Relaxed structures: Hf2Cu2SnSiP2

Superlattices of Hf2Cu2SnSiP2 and Zr2Cu2SnSiP2 were built with (001) interfaces. Each has n planes of Hf and then n of Zr, and n was varied. Each stands free: its atoms and lattice relaxed, so the two kinds of layer share one in-plane lattice. The two pure crystals are given unstrained, in the same structure.

Hf2Cu2SnSiP2 (P-4m2), relaxed in HSE06:
{"group": "P-4m2", "cell": {"a": 3.68, "c": 9.502}, "sites": [["Cu", "1a", 0, 0, 0], ["Cu", "1b", 0.5, 0.5, 0], ["Hf", "2g", 0, 0.5, 0.7381], ["P", "2g", 0, 0.5, 0.1703], ["Si", "1d", 0, 0, 0.5], ["Sn", "1c", 0.5, 0.5, 0.5]]}

HfZrCu2SnSiP2 (Pmm2), 1 + 1 superlattice, relaxed in PBEsol:
{"group": "Pmm2", "cell": {"a": 3.668, "b": 3.668, "c": 9.369}, "sites": [["Cu", "1a", 0, 0, 0.001], ["Cu", "1d", 0.5, 0.5, 0.0012], ["Hf", "1c", 0.5, 0, 0.2575], ["P", "1b", 0, 0.5, 0.1687], ["P", "1c", 0.5, 0, 0.8342], ["Si", "1a", 0, 0, 0.4971], ["Sn", "1d", 0.5, 0.5, 0.499], ["Zr", "1b", 0, 0.5, 0.7413]]}

HfZrCu2SnSiP2 (Pmm2), 1 + 1 superlattice, relaxed in HSE06:
{"group": "Pmm2", "cell": {"a": 3.687, "b": 3.687, "c": 9.517}, "sites": [["Cu", "1a", 0, 0, 0.0005], ["Cu", "1d", 0.5, 0.5, 0.0007], ["Hf", "1c", 0.5, 0, 0.2608], ["P", "1b", 0, 0.5, 0.1702], ["P", "1c", 0.5, 0, 0.832], ["Si", "1a", 0, 0, 0.4978], ["Sn", "1d", 0.5, 0.5, 0.4995], ["Zr", "1b", 0, 0.5, 0.7385]]}

HfZrCu2SnSiP2 (P-4m2), 2 + 2 superlattice, relaxed in PBEsol:
{"group": "P-4m2", "cell": {"a": 3.674, "c": 18.678}, "sites": [["Cu", "2e", 0, 0, 0.2515], ["Cu", "2f", 0.5, 0.5, 0.2516], ["Hf", "2g", 0, 0.5, 0.6202], ["P", "2g", 0, 0.5, 0.3353], ["P", "2g", 0, 0.5, 0.832], ["Si", "1a", 0, 0, 0], ["Si", "1d", 0, 0, 0.5], ["Sn", "1b", 0.5, 0.5, 0], ["Sn", "1c", 0.5, 0.5, 0.5], ["Zr", "2g", 0, 0.5, 0.1218]]}

HfZrCu2SnSiP2 (P-4m2), 2 + 2 superlattice, relaxed in HSE06:
{"group": "P-4m2", "cell": {"a": 3.691, "c": 18.988}, "sites": [["Cu", "2e", 0, 0, 0.2509], ["Cu", "2f", 0.5, 0.5, 0.251], ["Hf", "2g", 0, 0.5, 0.619], ["P", "2g", 0, 0.5, 0.3356], ["P", "2g", 0, 0.5, 0.8333], ["Si", "1a", 0, 0, 0], ["Si", "1d", 0, 0, 0.5], ["Sn", "1b", 0.5, 0.5, 0], ["Sn", "1c", 0.5, 0.5, 0.5], ["Zr", "2g", 0, 0.5, 0.1201]]}

Zr2Cu2SnSiP2 (P-4m2), relaxed in PBEsol:
{"group": "P-4m2", "cell": {"a": 3.677, "c": 9.4}, "sites": [["Cu", "1a", 0, 0, 0], ["Cu", "1b", 0.5, 0.5, 0], ["P", "2g", 0, 0.5, 0.1656], ["Si", "1d", 0, 0, 0.5], ["Sn", "1c", 0.5, 0.5, 0.5], ["Zr", "2g", 0, 0.5, 0.7425]]}

Zr2Cu2SnSiP2 (P-4m2), relaxed in HSE06:
{"group": "P-4m2", "cell": {"a": 3.695, "c": 9.533}, "sites": [["Cu", "1a", 0, 0, 0], ["Cu", "1b", 0.5, 0.5, 0], ["P", "2g", 0, 0.5, 0.1678], ["Si", "1d", 0, 0, 0.5], ["Sn", "1c", 0.5, 0.5, 0.5], ["Zr", "2g", 0, 0.5, 0.7396]]}
